Relaxed structures from a DFT study of interstitial Ni in Ge (Fd-3m)

They can include metastable forms and reference structures, such as a clean host or a free molecule. Learned potentials proposed many of the starting structures, and made any amorphous part.

A periodic cell (Ge128Ni, charge +1, atomic moments summing to 0.8 μB), relaxed in r2SCAN:
129
Lattice="11.353 -11.353 0 11.353 0 11.353 0 -11.353 11.353" pbc="T T T"
Ge 10.646 -9.219 2.126
Ge 7.806 -6.385 2.131
Ge 4.972 -3.543 2.126
Ge 2.124 -0.714 2.127
Ge 12.06 -13.484 3.549
Ge 9.227 -10.638 3.545
Ge 3.553 -4.964 3.545
Ge 6.386 -7.805 3.55
Ge 10.646 -12.056 4.962
Ge 7.807 -9.223 4.965
Ge 13.468 -9.229 4.969
Ge 4.968 -6.384 4.965
Ge 10.641 -6.387 4.964
Ge 2.135 -3.545 4.962
Ge 7.804 -3.549 4.964
Ge 4.962 -0.723 4.97
Ge 12.077 -16.315 6.384
Ge 9.23 -13.468 6.383
Ge 14.898 -13.488 6.391
Ge 6.388 -10.641 6.388
Ge 12.056 -10.646 6.391
Ge 3.551 -7.803 6.388
Ge 9.224 -7.806 6.388
Ge 6.385 -4.966 6.387
Ge 10.658 -14.887 7.788
Ge 7.803 -12.063 7.803
Ge 13.484 -12.06 7.803
Ge 4.966 -9.226 7.804
Ge 10.638 -9.226 7.808
Ge 16.326 -9.216 7.8
Ge 2.13 -6.388 7.805
Ge 7.805 -6.386 7.802
Ge 13.464 -6.391 7.809
Ge 4.965 -3.553 7.808
Ge 10.644 -3.547 7.798
Ge 7.8 -0.726 7.81
Ge 12.065 -19.155 9.231
Ge 9.243 -16.301 9.207
Ge 14.898 -16.324 9.228
Ge 6.389 -13.479 9.231
Ge 12.067 -13.477 9.226
Ge 17.734 -13.487 9.229
Ge 3.547 -10.645 9.224
Ge 9.219 -10.647 9.226
Ge 14.904 -10.64 9.22
Ge 6.385 -7.806 9.222
Ge 12.057 -7.81 9.229
Ge 9.225 -4.966 9.22
Ge 10.641 -17.737 10.639
Ge 7.806 -14.903 10.639
Ge 13.482 -14.901 10.643
Ge 4.964 -12.058 10.647
Ge 10.643 -12.061 10.642
Ge 16.322 -12.058 10.64
Ge 2.133 -9.228 10.646
Ge 7.801 -9.225 10.641
Ge 13.486 -9.223 10.64
Ge 4.967 -6.391 10.643
Ge 10.646 -6.383 10.637
Ge 7.808 -3.546 10.637
Ge 13.475 -3.546 10.649
Ge 10.646 -0.718 10.65
Ge 19.157 -9.23 10.659
Ge 16.315 -6.387 10.661
Ge 17.74 -16.315 12.046
Ge 9.23 -7.804 12.046
Ge 12.061 -21.996 12.064
Ge 9.224 -19.153 12.063
Ge 14.903 -19.16 12.066
Ge 6.391 -16.319 12.064
Ge 12.058 -16.316 12.06
Ge 3.548 -13.482 12.063
Ge 9.228 -13.486 12.059
Ge 14.898 -13.473 12.056
Ge 20.575 -13.487 12.066
Ge 6.385 -10.64 12.067
Ge 12.07 -10.645 12.057
Ge 17.736 -10.645 12.069
Ge 14.898 -7.808 12.069
Ge 12.058 -4.969 12.066
Ge 13.479 -17.741 13.474
Ge 10.644 -14.899 13.482
Ge 16.339 -14.882 13.466
Ge 7.803 -12.064 13.474
Ge 13.484 -12.06 13.486
Ge 19.163 -12.057 13.476
Ge 4.948 -9.242 13.499
Ge 10.662 -9.204 13.467
Ge 16.319 -9.225 13.485
Ge 7.816 -6.376 13.456
Ge 13.487 -6.381 13.477
Ge 10.64 -3.551 13.486
Ge 17.746 -19.151 14.85
Ge 14.887 -22.01 14.917
Ge 12.063 -19.155 14.901
Ge 9.226 -16.318 14.902
Ge 14.904 -16.299 14.859
Ge 20.571 -16.327 14.906
Ge 6.389 -13.48 14.902
Ge 12.062 -13.481 14.899
Ge 17.745 -13.465 14.896
Ge 9.245 -10.639 14.859
Ge 14.901 -10.643 14.908
Ge 12.08 -7.8 14.897
Ge 16.25 -17.723 16.333
Ge 13.487 -14.904 16.321
Ge 19.169 -14.875 16.308
Ge 10.639 -12.056 16.322
Ge 16.323 -12.062 16.323
Ge 7.82 -9.293 16.333
Ge 13.484 -9.222 16.324
Ge 10.67 -6.376 16.309
Ni 18.446 -18.446 17.037
Ge 14.874 -19.168 17.75
Ge 20.646 -19.175 17.724
Ge 12.061 -16.321 17.735
Ge 17.723 -16.25 17.724
Ge 9.222 -13.482 17.736
Ge 14.906 -13.488 17.737
Ge 12.057 -10.639 17.738
Ge 17.728 -22.022 17.751
Ge 19.151 -17.746 19.212
Ge 16.299 -14.905 19.199
Ge 13.482 -12.063 19.159
Ge 10.639 -9.245 19.199
Ge 20.559 -22.015 20.593
Ge 17.728 -19.169 20.603
Ge 14.883 -16.34 20.592
Ge 12.061 -13.484 20.573

A periodic cell (Ge128Ni), relaxed in r2SCAN:
129
Lattice="11.353 -11.353 0 11.353 0 11.353 0 -11.353 11.353" pbc="T T T"
Ge 10.646 -9.222 2.124
Ge 7.811 -6.388 2.127
Ge 4.971 -3.547 2.129
Ge 2.135 -0.713 2.133
Ge 9.226 -10.639 3.543
Ge 3.552 -4.965 3.545
Ge 12.071 -13.484 3.553
Ge 6.394 -7.802 3.553
Ge 10.646 -12.057 4.956
Ge 7.812 -9.223 4.971
Ge 13.481 -9.223 4.955
Ge 4.967 -6.387 4.968
Ge 10.645 -6.392 4.972
Ge 2.14 -3.549 4.976
Ge 7.809 -3.545 4.971
Ge 4.972 -0.716 4.976
Ge 12.06 -16.316 6.382
Ge 9.213 -13.468 6.368
Ge 14.928 -13.505 6.401
Ge 6.383 -10.641 6.382
Ge 12.062 -10.638 6.369
Ge 3.543 -7.804 6.382
Ge 9.233 -7.813 6.397
Ge 6.393 -4.973 6.383
Ge 10.626 -14.891 7.781
Ge 7.795 -12.062 7.799
Ge 13.491 -12.066 7.757
Ge 4.965 -9.222 7.801
Ge 10.656 -9.237 7.821
Ge 16.315 -9.202 7.783
Ge 2.125 -6.386 7.801
Ge 7.81 -6.389 7.807
Ge 13.483 -6.371 7.802
Ge 4.986 -3.565 7.824
Ge 10.646 -3.545 7.806
Ge 7.808 -0.704 7.804
Ge 12.066 -19.158 9.225
Ge 9.229 -16.313 9.22
Ge 14.902 -16.332 9.226
Ge 6.392 -13.485 9.228
Ge 12.06 -13.534 9.223
Ge 17.754 -13.482 9.227
Ge 3.552 -10.643 9.223
Ge 9.202 -10.644 9.22
Ge 14.958 -10.637 9.223
Ge 6.383 -7.804 9.222
Ge 12.064 -7.783 9.218
Ge 9.224 -4.963 9.223
Ni 12.74 -11.316 9.927
Ge 10.646 -17.737 10.64
Ge 7.815 -14.902 10.648
Ge 4.971 -12.065 10.643
Ge 10.587 -12.076 10.647
Ge 16.342 -12.067 10.649
Ge 2.134 -9.226 10.645
Ge 7.795 -9.223 10.641
Ge 13.498 -9.164 10.647
Ge 19.16 -9.221 10.637
Ge 4.969 -6.39 10.644
Ge 10.646 -6.374 10.64
Ge 16.328 -6.391 10.649
Ge 7.811 -3.549 10.646
Ge 13.487 -3.548 10.643
Ge 10.65 -0.708 10.645
Ge 13.487 -14.921 10.65
Ge 9.21 -7.788 12.044
Ge 12.069 -21.997 12.065
Ge 9.227 -19.156 12.056
Ge 14.907 -19.163 12.065
Ge 6.39 -16.318 12.063
Ge 12.069 -16.332 12.068
Ge 17.739 -16.319 12.06
Ge 3.552 -13.482 12.062
Ge 9.233 -13.506 12.091
Ge 14.894 -13.473 12.052
Ge 20.584 -13.481 12.062
Ge 6.39 -10.649 12.065
Ge 12.063 -10.642 12.116
Ge 17.754 -10.645 12.063
Ge 14.93 -7.812 12.088
Ge 12.07 -4.967 12.064
Ge 13.489 -17.744 13.486
Ge 10.662 -14.916 13.5
Ge 16.317 -14.896 13.472
Ge 7.813 -12.065 13.487
Ge 13.489 -12.068 13.501
Ge 19.166 -12.063 13.483
Ge 4.972 -9.231 13.485
Ge 10.624 -9.202 13.464
Ge 16.338 -9.242 13.498
Ge 7.802 -6.382 13.486
Ge 13.49 -6.39 13.482
Ge 10.653 -3.546 13.482
Ge 14.907 -22.002 14.905
Ge 12.063 -19.155 14.896
Ge 17.741 -19.16 14.902
Ge 9.223 -16.325 14.908
Ge 14.904 -16.314 14.897
Ge 20.584 -16.318 14.897
Ge 6.388 -13.482 14.901
Ge 12.068 -13.482 14.913
Ge 17.738 -13.481 14.893
Ge 9.229 -10.634 14.894
Ge 14.905 -10.649 14.912
Ge 12.059 -7.805 14.89
Ge 16.324 -17.733 16.316
Ge 13.487 -14.902 16.325
Ge 19.156 -14.904 16.311
Ge 10.644 -12.056 16.319
Ge 16.326 -12.067 16.324
Ge 7.812 -9.223 16.322
Ge 13.479 -9.222 16.315
Ge 10.646 -6.389 16.318
Ge 17.739 -21.991 17.738
Ge 20.581 -19.155 17.739
Ge 14.887 -19.144 17.724
Ge 12.062 -16.315 17.736
Ge 17.742 -16.318 17.739
Ge 9.227 -13.475 17.739
Ge 14.905 -13.483 17.743
Ge 12.064 -10.64 17.738
Ge 19.164 -17.737 19.158
Ge 16.326 -14.903 19.163
Ge 13.485 -12.06 19.157
Ge 10.647 -9.223 19.159
Ge 20.581 -21.994 20.577
Ge 17.738 -19.155 20.571
Ge 14.908 -16.321 20.582
Ge 12.067 -13.479 20.577

A periodic cell (Ge128Ni), relaxed in r2SCAN:
129
Lattice="11.353 -11.353 0 11.353 0 11.353 0 -11.353 11.353" pbc="T T T"
Ge 10.64 -9.219 2.131
Ge 7.802 -6.383 2.131
Ge 4.965 -3.545 2.126
Ge 2.132 -0.711 2.122
Ge 12.068 -13.484 3.547
Ge 9.222 -10.638 3.554
Ge 6.387 -7.806 3.555
Ge 3.55 -4.962 3.556
Ge 10.648 -12.066 4.952
Ge 7.805 -9.222 4.975
Ge 13.486 -9.229 4.952
Ge 4.965 -6.388 4.97
Ge 10.643 -6.384 4.975
Ge 2.132 -3.544 4.971
Ge 7.808 -3.546 4.97
Ge 4.965 -0.713 4.97
Ge 12.064 -16.326 6.383
Ge 9.238 -13.49 6.377
Ge 14.891 -13.472 6.401
Ge 6.385 -10.647 6.388
Ge 12.064 -10.646 6.367
Ge 3.545 -7.812 6.388
Ge 9.199 -7.779 6.4
Ge 6.378 -4.959 6.388
Ge 10.647 -14.914 7.797
Ge 7.814 -12.077 7.786
Ge 13.467 -12.046 7.822
Ge 4.965 -9.229 7.803
Ge 10.637 -9.219 7.75
Ge 16.334 -9.227 7.796
Ge 2.128 -6.39 7.802
Ge 7.789 -6.368 7.825
Ge 13.496 -6.394 7.784
Ge 4.963 -3.542 7.808
Ge 10.649 -3.546 7.803
Ge 7.81 -0.708 7.802
Ge 12.06 -19.156 9.229
Ge 9.222 -16.315 9.23
Ge 14.899 -16.323 9.225
Ge 6.391 -13.481 9.221
Ge 12.062 -13.507 9.223
Ge 17.743 -13.48 9.226
Ge 3.545 -10.645 9.228
Ge 9.176 -10.645 9.234
Ge 14.927 -10.643 9.223
Ge 6.373 -7.804 9.231
Ge 12.064 -7.754 9.233
Ge 9.224 -4.953 9.232
Ni 11.458 -10.019 9.856
Ge 10.639 -17.736 10.644
Ge 7.8 -14.896 10.645
Ge 13.483 -14.913 10.64
Ge 4.97 -12.062 10.638
Ge 10.625 -12.124 10.645
Ge 16.335 -12.062 10.64
Ge 2.125 -9.224 10.643
Ge 7.785 -9.217 10.649
Ge 13.551 -9.204 10.645
Ge 19.158 -9.219 10.641
Ge 4.959 -6.386 10.641
Ge 10.637 -6.364 10.65
Ge 16.314 -6.38 10.644
Ge 7.805 -3.54 10.642
Ge 13.483 -3.55 10.637
Ge 10.644 -0.704 10.643
Ge 14.913 -13.492 12.048
Ge 12.06 -21.994 12.069
Ge 9.221 -19.155 12.068
Ge 14.894 -19.156 12.067
Ge 6.385 -16.32 12.066
Ge 12.055 -16.318 12.068
Ge 17.74 -16.321 12.057
Ge 3.55 -13.483 12.058
Ge 9.197 -13.48 12.093
Ge 20.576 -13.474 12.066
Ge 6.373 -10.636 12.068
Ge 12.055 -10.636 12.107
Ge 17.739 -10.635 12.067
Ge 9.227 -7.807 12.059
Ge 14.901 -7.776 12.096
Ge 12.057 -4.953 12.068
Ge 13.475 -17.737 13.482
Ge 10.641 -14.896 13.487
Ge 16.325 -14.904 13.478
Ge 13.496 -12.076 13.46
Ge 19.158 -12.054 13.481
Ge 7.792 -12.043 13.496
Ge 4.959 -9.221 13.483
Ge 10.636 -9.215 13.498
Ge 16.317 -9.222 13.488
Ge 7.807 -6.386 13.473
Ge 13.463 -6.371 13.497
Ge 10.643 -3.538 13.482
Ge 14.905 -22.002 14.9
Ge 12.059 -19.156 14.908
Ge 17.74 -19.155 14.899
Ge 9.225 -16.321 14.907
Ge 14.899 -16.319 14.9
Ge 20.576 -16.318 14.898
Ge 6.383 -13.484 14.908
Ge 12.065 -13.474 14.896
Ge 17.74 -13.479 14.899
Ge 9.223 -10.635 14.915
Ge 14.896 -10.649 14.896
Ge 12.055 -7.803 14.916
Ge 16.321 -17.737 16.314
Ge 13.48 -14.896 16.314
Ge 19.157 -14.9 16.314
Ge 10.648 -12.059 16.317
Ge 16.318 -12.063 16.316
Ge 7.802 -9.219 16.322
Ge 13.482 -9.228 16.315
Ge 10.638 -6.381 16.32
Ge 17.745 -21.998 17.737
Ge 14.909 -19.171 17.73
Ge 20.574 -19.153 17.745
Ge 12.067 -16.318 17.74
Ge 17.739 -16.318 17.74
Ge 9.232 -13.479 17.741
Ge 14.902 -13.483 17.739
Ge 12.064 -10.642 17.742
Ge 19.155 -17.735 19.162
Ge 16.32 -14.899 19.155
Ge 13.483 -12.063 19.155
Ge 10.644 -9.22 19.155
Ge 20.579 -21.992 20.579
Ge 17.734 -19.155 20.582
Ge 14.899 -16.324 20.572
Ge 12.064 -13.478 20.581

A periodic cell (Ge54Ni), relaxed in r2SCAN:
55
Lattice="8.5147 -8.5147 0 8.5147 0 8.5147 0 -8.5147 8.5147" pbc="T T T"
Ge 7.79 -6.39 2.119
Ge 4.958 -3.58 2.144
Ge 2.138 -0.677 2.073
Ge 9.073 -10.504 3.422
Ge 6.299 -7.726 3.563
Ge 3.46 -4.91 3.583
Ge 1.95 -3.406 4.788
Ge 7.822 -3.569 4.946
Ge 7.719 -9.159 4.963
Ge 10.649 -6.404 4.953
Ge 4.965 -0.747 4.962
Ge 4.887 -6.326 5.057
Ge 9.258 -13.464 6.343
Ge 12.017 -10.691 6.34
Ni 3.216 -4.633 6.294
Ge 6.406 -10.687 6.38
Ge 3.566 -7.912 6.403
Ge 9.242 -7.836 6.38
Ge 6.462 -4.999 6.413
Ge 7.829 -12.099 7.787
Ge 5 -9.297 7.815
Ge 10.652 -9.265 7.784
Ge 2.193 -6.417 7.753
Ge 7.851 -6.434 7.819
Ge 13.481 -6.403 7.797
Ge 4.983 -3.61 7.764
Ge 10.643 -3.567 7.798
Ge 7.802 -0.716 7.782
Ge 9.214 -16.296 9.19
Ge 6.384 -13.489 9.22
Ge 12.093 -13.524 9.226
Ge 3.548 -10.678 9.238
Ge 9.235 -10.675 9.216
Ge 14.867 -10.636 9.194
Ge 6.408 -7.849 9.226
Ge 12.048 -7.822 9.216
Ge 9.237 -4.983 9.24
Ge 10.659 -12.097 10.612
Ge 7.821 -9.266 10.639
Ge 13.469 -9.217 10.637
Ge 4.995 -6.432 10.639
Ge 7.755 -3.566 10.59
Ge 10.649 -6.404 10.656
Ge 9.238 -13.499 12.049
Ge 12.07 -10.677 12.045
Ge 12.07 -16.343 12.067
Ge 14.912 -13.508 12.064
Ge 6.388 -10.671 12.065
Ge 9.229 -7.835 12.064
Ge 13.487 -12.09 13.467
Ge 10.646 -9.27 13.456
Ge 7.824 -6.407 13.475
Ge 14.895 -16.332 14.888
Ge 12.064 -13.499 14.9
Ge 9.226 -10.663 14.9

A periodic cell (Ge54Ni), relaxed in r2SCAN:
55
Lattice="8.5147 -8.5147 0 8.5147 0 8.5147 0 -8.5147 8.5147" pbc="T T T"
Ge 7.835 -6.376 2.128
Ge 4.973 -3.502 2.121
Ge 2.135 -0.69 2.115
Ni 4.448 -6.875 2.612
Ge 9.229 -10.632 3.533
Ge 6.454 -7.795 3.575
Ge 3.548 -4.886 3.561
Ge 10.645 -6.375 4.945
Ge 7.832 -3.507 4.939
Ge 4.965 -0.694 4.946
Ge 7.8 -9.262 4.985
Ge 4.997 -6.348 4.975
Ge 2.084 -3.551 4.98
Ge 9.194 -13.492 6.404
Ge 6.367 -10.661 6.409
Ge 12.067 -10.65 6.361
Ge 3.565 -7.775 6.372
Ge 9.212 -7.79 6.367
Ge 6.422 -4.918 6.372
Ge 10.594 -9.267 7.749
Ge 7.765 -12.094 7.831
Ge 4.975 -9.189 7.789
Ge 2.146 -6.368 7.789
Ge 13.464 -6.385 7.766
Ge 7.832 -6.346 7.782
Ge 4.996 -3.509 7.784
Ge 10.67 -3.5 7.763
Ge 7.832 -0.664 7.767
Ge 12.014 -7.831 9.127
Ge 9.245 -16.293 9.217
Ge 12.083 -13.448 9.2
Ge 9.203 -10.651 9.225
Ge 3.56 -10.604 9.21
Ge 14.929 -10.584 9.199
Ge 6.408 -7.769 9.202
Ge 9.256 -4.911 9.193
Ge 6.33 -13.532 9.271
Ge 10.661 -12.045 10.621
Ge 7.813 -9.191 10.622
Ge 13.478 -9.211 10.609
Ge 4.977 -6.361 10.613
Ge 10.63 -6.371 10.592
Ge 7.811 -3.517 10.608
Ge 12.074 -16.295 12.046
Ge 14.911 -13.453 12.036
Ge 12.074 -10.62 12.045
Ge 9.234 -7.771 12.04
Ge 9.246 -13.451 12.052
Ge 6.406 -10.604 12.052
Ge 13.482 -12.047 13.449
Ge 10.672 -9.177 13.444
Ge 7.801 -6.371 13.445
Ge 14.906 -16.298 14.875
Ge 12.067 -13.46 14.876
Ge 9.253 -10.595 14.872

A periodic cell (Ge54Ni, charge +2), relaxed in HSE06:
55
Lattice="8.5147 -8.5147 0 8.5147 0 8.5147 0 -8.5147 8.5147" pbc="T T T"
Ge 7.794 -6.388 2.128
Ge 4.962 -3.554 2.127
Ge 2.126 -0.722 2.128
Ge 9.235 -10.645 3.551
Ge 6.387 -7.795 3.55
Ge 3.552 -4.964 3.552
Ge 7.819 -9.212 4.951
Ge 4.963 -6.384 4.966
Ge 10.648 -6.382 4.964
Ge 2.132 -3.553 4.967
Ge 7.786 -3.548 4.965
Ge 4.966 -0.73 4.966
Ge 9.237 -13.472 6.394
Ge 6.403 -10.63 6.353
Ge 12.057 -10.645 6.376
Ge 3.56 -7.793 6.393
Ge 9.228 -7.802 6.379
Ge 6.385 -4.972 6.374
Ge 7.791 -12.075 7.8
Ge 4.954 -9.24 7.799
Ge 10.671 -9.203 7.795
Ge 2.111 -6.402 7.839
Ge 7.827 -6.36 7.794
Ge 13.487 -6.388 7.819
Ge 4.985 -3.533 7.787
Ge 10.643 -3.545 7.821
Ge 7.801 -0.715 7.814
Ge 9.21 -16.335 9.242
Ge 6.382 -13.479 9.227
Ge 12.081 -13.465 9.168
Ge 3.551 -10.649 9.228
Ge 9.218 -10.618 9.157
Ge 14.896 -10.65 9.23
Ge 6.413 -7.812 9.155
Ge 12.062 -7.787 9.228
Ge 9.242 -4.97 9.229
Ge 13.499 -9.193 10.629
Ge 7.837 -3.534 10.63
Ge 10.563 -12.036 10.686
Ge 7.802 -9.227 10.659
Ge 4.99 -6.467 10.684
Ge 10.65 -6.381 10.656
Ni 12.769 -12.768 11.366
Ge 14.981 -13.513 12.019
Ge 12.036 -10.564 12.021
Ge 12.044 -16.353 12.079
Ge 9.191 -13.498 12.078
Ge 6.378 -10.651 12.053
Ge 9.226 -7.806 12.05
Ge 13.462 -12.084 13.543
Ge 10.616 -9.221 13.552
Ge 7.809 -6.414 13.552
Ge 14.872 -16.344 14.914
Ge 12.043 -13.5 14.924
Ge 9.202 -10.673 14.914

A periodic cell (Ge54Ni, charge +1, net moment 1 μB), relaxed in HSE06:
55
Lattice="8.5147 -8.5147 0 8.5147 0 8.5147 0 -8.5147 8.5147" pbc="T T T"
Ge 7.795 -6.387 2.122
Ge 4.964 -3.552 2.124
Ge 2.128 -0.722 2.123
Ge 9.234 -10.646 3.557
Ge 6.386 -7.795 3.555
Ge 3.55 -4.965 3.555
Ge 7.824 -9.207 4.946
Ge 4.961 -6.386 4.962
Ge 10.652 -6.378 4.953
Ge 2.13 -3.555 4.963
Ge 7.788 -3.547 4.959
Ge 4.967 -0.727 4.96
Ge 9.231 -13.475 6.399
Ge 6.417 -10.615 6.379
Ge 12.059 -10.646 6.382
Ge 3.555 -7.799 6.399
Ge 9.234 -7.796 6.385
Ge 6.384 -4.97 6.38
Ge 7.797 -12.072 7.795
Ge 4.958 -9.234 7.795
Ge 10.669 -9.203 7.786
Ge 2.098 -6.416 7.815
Ge 7.827 -6.361 7.785
Ge 13.484 -6.386 7.812
Ge 4.98 -3.537 7.781
Ge 10.644 -3.547 7.814
Ge 7.795 -0.722 7.809
Ge 9.205 -16.34 9.248
Ge 6.384 -13.477 9.231
Ge 12.065 -13.481 9.171
Ge 14.892 -10.654 9.241
Ge 3.553 -10.647 9.232
Ge 9.215 -10.609 9.171
Ge 6.421 -7.815 9.17
Ge 12.062 -7.79 9.234
Ge 9.24 -4.971 9.235
Ge 7.806 -9.224 10.644
Ge 13.491 -9.199 10.629
Ge 7.831 -3.541 10.63
Ge 10.562 -12.032 10.653
Ge 4.995 -6.468 10.652
Ge 10.646 -6.386 10.653
Ni 12.769 -12.771 11.363
Ge 12.052 -16.347 12.079
Ge 9.198 -13.491 12.078
Ge 14.981 -13.516 12.054
Ge 6.382 -10.647 12.056
Ge 12.032 -10.563 12.055
Ge 9.222 -7.808 12.065
Ge 13.479 -12.066 13.54
Ge 10.608 -9.218 13.538
Ge 7.813 -6.422 13.538
Ge 14.874 -16.344 14.923
Ge 12.048 -13.496 14.929
Ge 9.202 -10.672 14.923

A periodic cell (Ge54Ni), relaxed in HSE06:
55
Lattice="8.5147 -8.5147 0 8.5147 0 8.5147 0 -8.5147 8.5147" pbc="T T T"
Ge 7.823 -6.404 2.127
Ge 4.98 -3.559 2.12
Ge 2.133 -0.718 2.118
Ge 9.246 -10.659 3.552
Ge 6.429 -7.816 3.586
Ge 3.572 -4.98 3.555
Ge 7.835 -9.253 4.982
Ge 4.985 -6.397 4.973
Ge 10.663 -6.412 4.98
Ge 2.151 -3.559 4.955
Ge 7.815 -3.563 4.973
Ge 4.976 -0.723 4.954
Ge 9.225 -13.484 6.368
Ge 6.39 -10.658 6.396
Ge 12.086 -10.662 6.379
Ge 3.554 -7.819 6.378
Ge 9.258 -7.84 6.414
Ge 6.427 -5.007 6.41
Ge 7.809 -12.078 7.792
Ge 10.683 -9.261 7.827
Ge 4.967 -9.237 7.794
Ge 2.121 -6.395 7.771
Ge 7.837 -6.423 7.826
Ge 13.5 -6.38 7.79
Ge 4.994 -3.564 7.758
Ge 10.653 -3.548 7.791
Ge 7.812 -0.699 7.774
Ge 9.233 -16.326 9.218
Ge 6.404 -13.494 9.233
Ge 12.068 -13.548 9.228
Ge 3.556 -10.654 9.228
Ge 9.217 -10.665 9.223
Ge 14.97 -10.644 9.231
Ge 6.39 -7.834 9.231
Ge 12.09 -7.796 9.223
Ge 9.252 -4.974 9.226
Ni 12.741 -11.317 9.926
Ge 10.601 -12.099 10.633
Ge 7.806 -9.248 10.634
Ge 13.515 -9.172 10.646
Ge 4.975 -6.421 10.639
Ge 10.669 -6.386 10.63
Ge 7.839 -3.563 10.637
Ge 14.897 -13.472 12.046
Ge 9.219 -7.795 12.032
Ge 12.071 -16.339 12.066
Ge 9.234 -13.516 12.093
Ge 6.397 -10.663 12.072
Ge 12.06 -10.652 12.113
Ge 13.488 -12.069 13.484
Ge 10.627 -9.208 13.452
Ge 7.802 -6.382 13.451
Ge 14.903 -16.315 14.884
Ge 12.076 -13.484 14.906
Ge 9.236 -10.644 14.892

A periodic cell (Ge54Ni, charge +4), relaxed in HSE06:
55
Lattice="8.5147 -8.5147 0 8.5147 0 8.5147 0 -8.5147 8.5147" pbc="T T T"
Ge 7.817 -6.404 2.138
Ge 4.952 -3.547 2.128
Ge 2.076 -0.74 2.119
Ge 9.211 -10.655 3.548
Ge 6.386 -7.79 3.538
Ge 3.564 -4.97 3.536
Ge 7.804 -9.22 4.946
Ge 2.138 -3.561 4.942
Ge 4.979 -6.381 4.96
Ge 10.568 -6.409 5.002
Ge 7.816 -3.548 4.984
Ge 4.922 -0.794 4.96
Ge 9.25 -13.462 6.379
Ge 12.025 -10.679 6.389
Ge 6.402 -10.605 6.384
Ge 3.562 -7.784 6.366
Ge 9.192 -7.841 6.4
Ge 6.387 -4.964 6.359
Ge 7.845 -12.025 7.777
Ge 4.977 -9.196 7.79
Ge 10.656 -9.225 7.807
Ge 2.155 -6.376 7.788
Ge 7.804 -6.372 7.788
Ge 4.985 -3.552 7.786
Ge 10.594 -3.536 7.832
Ge 7.799 -0.731 7.822
Ge 13.445 -6.384 7.899
Ge 9.235 -16.277 9.185
Ge 12.067 -13.462 9.187
Ge 6.463 -13.424 9.205
Ge 3.587 -10.619 9.196
Ge 9.234 -10.635 9.227
Ge 14.875 -10.641 9.206
Ge 6.401 -7.796 9.189
Ge 9.219 -4.992 9.215
Ge 12.038 -7.829 9.25
Ge 10.695 -12.039 10.634
Ge 7.838 -9.174 10.625
Ge 5.018 -6.338 10.591
Ge 7.821 -3.532 10.613
Ge 13.502 -9.219 10.654
Ge 10.655 -6.371 10.653
Ge 12.127 -16.3 11.941
Ge 14.915 -13.457 12.034
Ge 9.254 -13.435 12.016
Ge 6.462 -10.632 12.004
Ge 12.07 -10.614 12.056
Ge 9.251 -7.795 12.054
Ge 7.862 -6.327 13.442
Ge 13.546 -12.003 13.452
Ge 10.669 -9.202 13.482
Ni 12.775 -15.6 14.181
Ge 14.996 -16.273 14.836
Ge 12.134 -13.373 14.879
Ge 9.238 -10.618 14.854

A periodic cell (Ge54Ni, charge +3, net moment 1 μB), relaxed in HSE06:
55
Lattice="8.5147 -8.5147 0 8.5147 0 8.5147 0 -8.5147 8.5147" pbc="T T T"
Ge 7.819 -6.389 2.131
Ge 4.966 -3.537 2.126
Ge 2.091 -0.741 2.112
Ge 9.216 -10.651 3.544
Ge 6.393 -7.79 3.533
Ge 3.565 -4.96 3.531
Ge 7.805 -9.217 4.949
Ge 2.137 -3.551 4.947
Ge 4.976 -6.378 4.956
Ge 10.578 -6.379 4.975
Ge 7.817 -3.54 4.979
Ge 4.97 -0.787 4.954
Ge 9.25 -13.465 6.376
Ge 12.044 -10.662 6.379
Ge 6.403 -10.615 6.378
Ge 3.565 -7.788 6.369
Ge 9.206 -7.823 6.384
Ge 6.391 -4.963 6.359
Ge 7.839 -12.029 7.781
Ge 4.975 -9.206 7.795
Ge 10.658 -9.214 7.802
Ge 2.148 -6.377 7.793
Ge 7.805 -6.375 7.789
Ge 4.979 -3.549 7.786
Ge 10.608 -3.525 7.846
Ge 7.819 -0.736 7.84
Ge 13.492 -6.361 7.899
Ge 9.235 -16.292 9.194
Ge 12.072 -13.468 9.193
Ge 6.448 -13.425 9.212
Ge 3.574 -10.629 9.198
Ge 9.24 -10.63 9.215
Ge 14.882 -10.647 9.211
Ge 6.401 -7.798 9.192
Ge 12.055 -7.809 9.232
Ge 9.218 -4.984 9.213
Ge 10.688 -12.034 10.63
Ge 7.838 -9.183 10.627
Ge 13.498 -9.213 10.647
Ge 5 -6.358 10.609
Ge 10.654 -6.369 10.648
Ge 7.815 -3.536 10.625
Ge 12.079 -16.322 11.941
Ge 14.912 -13.468 12.038
Ge 9.235 -13.43 11.999
Ge 6.447 -10.642 11.993
Ge 12.076 -10.617 12.054
Ge 9.25 -7.792 12.052
Ge 13.526 -12.02 13.461
Ge 10.664 -9.204 13.482
Ge 7.848 -6.344 13.456
Ni 12.779 -15.599 14.18
Ge 14.989 -16.302 14.864
Ge 12.085 -13.38 14.885
Ge 9.237 -10.626 14.86
